Relaxed structures: Sn2Si3C4Ge

Biaxial strain was applied to Sn2Si3C4Ge in the (0001) plane. Positive strain is tensile. Indices refer to the conventional cell of the ordered crystal (P3m1). The atoms and the rest of the lattice relaxed, so that the only stress is the imposed one.

Sn2Si3C4Ge (P3m1), unstable to distortion according to a learned potential, relaxed in rev-vdW-DF2 (VASP):
{"group": "P3m1", "cell": {"a": 3.168, "c": 16.802}, "sites": [["C", "1a", 0, 0, 0.9743], ["C", "1b", "1/3", "2/3", 0.1236], ["C", "1b", "1/3", "2/3", 0.8258], ["C", "1c", "2/3", "1/3", 0.2706], ["Ge", "1a", 0, 0, 0.4987], ["Si", "1a", 0, 0, 0.8601], ["Si", "1b", "1/3", "2/3", 0.0101], ["Si", "1c", "2/3", "1/3", 0.1601], ["Sn", "1a", 0, 0, 0.3355], ["Sn", "1b", "1/3", "2/3", 0.6912]]}

Sn2Si3C4Ge (P3m1), -0.75% biaxial strain in the (0001) plane, relaxed in rev-vdW-DF2 (VASP):
{"group": "P3m1", "cell": {"a": 3.144, "c": 16.819}, "sites": [["C", "1a", 0, 0, 0.9741], ["C", "1b", "1/3", "2/3", 0.1234], ["C", "1b", "1/3", "2/3", 0.8255], ["C", "1c", "2/3", "1/3", 0.2705], ["Ge", "1a", 0, 0, 0.4992], ["Si", "1a", 0, 0, 0.86], ["Si", "1b", "1/3", "2/3", 0.0101], ["Si", "1c", "2/3", "1/3", 0.1601], ["Sn", "1a", 0, 0, 0.3362], ["Sn", "1b", "1/3", "2/3", 0.6911]]}

Sn2Si3C4Ge (P3m1), -1.5% biaxial strain in the (0001) plane, relaxed in rev-vdW-DF2 (VASP):
{"group": "P3m1", "cell": {"a": 3.12, "c": 16.841}, "sites": [["C", "1a", 0, 0, 0.9738], ["C", "1b", "1/3", "2/3", 0.1232], ["C", "1b", "1/3", "2/3", 0.8252], ["C", "1c", "2/3", "1/3", 0.2702], ["Ge", "1a", 0, 0, 0.4996], ["Si", "1a", 0, 0, 0.8599], ["Si", "1b", "1/3", "2/3", 0.01], ["Si", "1c", "2/3", "1/3", 0.1601], ["Sn", "1a", 0, 0, 0.3369], ["Sn", "1b", "1/3", "2/3", 0.6911]]}

Sn2Si3C4Ge (P3m1), -2.25% biaxial strain in the (0001) plane, relaxed in rev-vdW-DF2 (VASP):
{"group": "P3m1", "cell": {"a": 3.097, "c": 16.864}, "sites": [["C", "1a", 0, 0, 0.9735], ["C", "1b", "1/3", "2/3", 0.1229], ["C", "1b", "1/3", "2/3", 0.8249], ["C", "1c", "2/3", "1/3", 0.27], ["Ge", "1a", 0, 0, 0.5], ["Si", "1a", 0, 0, 0.8599], ["Si", "1b", "1/3", "2/3", 0.01], ["Si", "1c", "2/3", "1/3", 0.1601], ["Sn", "1a", 0, 0, 0.3376], ["Sn", "1b", "1/3", "2/3", 0.6911]]}

Sn2Si3C4Ge (P3m1), -2.25% biaxial strain in the (0001) plane, other dimensions held, relaxed in rev-vdW-DF2 (VASP):
{"group": "P3m1", "cell": {"a": 3.097, "c": 16.802}, "sites": [["C", "1a", 0, 0, 0.9733], ["C", "1b", "1/3", "2/3", 0.1231], ["C", "1b", "1/3", "2/3", 0.8243], ["C", "1c", "2/3", "1/3", 0.2706], ["Ge", "1a", 0, 0, 0.501], ["Si", "1a", 0, 0, 0.8593], ["Si", "1b", "1/3", "2/3", 0.0098], ["Si", "1c", "2/3", "1/3", 0.1603], ["Sn", "1a", 0, 0, 0.3382], ["Sn", "1b", "1/3", "2/3", 0.6902]]}
